Relaxed structures: SiC

Biaxial strain was applied to SiC in the (0001) plane. Positive strain is tensile. The atoms and the rest of the lattice relaxed, so that the only stress is the imposed one.

SiC (P63mc), +2% biaxial strain in the (0001) plane, relaxed in PBE (VASP):
{"group": "P6_3mc", "cell": {"a": 3.156, "c": 10.092}, "sites": [["C", "2a", 0, 0, 0.5], ["C", "2b", "1/3", "2/3", 0.2492], ["Si", "2a", 0, 0, 0.1884], ["Si", "2b", "1/3", "2/3", 0.4383]]}

SiC (P63mc), +2% biaxial strain in the (0001) plane, other dimensions held, relaxed in PBE (VASP):
{"group": "P6_3mc", "cell": {"a": 3.156, "c": 10.129}, "sites": [["C", "2a", 0, 0, 0.0001], ["C", "2b", "1/3", "2/3", 0.2493], ["Si", "2a", 0, 0, 0.1883], ["Si", "2b", "1/3", "2/3", 0.4383]]}
